Computed properties of Ba4Cu8SnBiAs6 (I-42m)

This crystal was modelled from Ba2Ag4BiAs3 (P-4m2) by replacing 50% of the Bi by Sn in an ordered pattern, then replacing Ag by Cu.

We optimised the atoms and lattice with plane-wave r2SCAN in VASP, keeping the symmetry. For comparison we relaxed it with PBEsol (GPAW), the machine-learned potential PET-OMat-S and GAM (VASP).

Computing times, on virtual CPUs of a shared Intel Xeon server
Method | k-points | One run
r2SCAN (VASP) | 5×5×5 | not given
PBEsol (GPAW) | 5×5×5 | 5.5 min on 8 CPUs
GAM (VASP) | 5×5×5 | not given
PET-OMat-S | n/a | under 1 s on 1 CPU
One run is the wall time to compute the 20-atom cell from scratch, at fixed geometry with those k-points, plus any analysis of its bands, orbitals and charges, which differs between methods.

GAM is a nonseparable gradient functional of the Minnesota family, made for molecules, including those with transition metals. The density of states is a broadened average over interpolated bands, and can be 20% or more from the value at the Fermi level itself.

The crystal is tetragonal, I-42m (No. 121), with a = 6.339 Å, c = 20.926 Å. Its sites are As 4c (0, 1/2, 0), 8i (0.251, 0.251, 0.3113); Cu 4d (0, 1/2, 1/4), 4e (0, 0, 0.2501), 8i (0.256, 0.256, 0.4302); Ba 8i (0.250, 0.250, 0.1335); Sn 2a (0, 0, 0); Bi 2b (0, 0, 1/2).

Method | Formation energy (eV/atom) | Volume per atom (Å³) | Bulk modulus (GPa) | Density of states within 0.4 eV of E_F (states/eV per atom)
r2SCAN | −0.549 | 21.02 | n/a | 0.33
PBEsol | −0.490 | 20.44 | n/a | 0.34
PET-OMat-S | −0.457 | 21.43 | 63 | n/a
GAM | −0.182 | 22.74 | n/a | 0.36

It has no band gap in r2SCAN, and the states at the Fermi level are mainly Cu d and As p.

At 0 K, PET-OMat-S finds no imaginary vibration in a supercell of 80 atoms.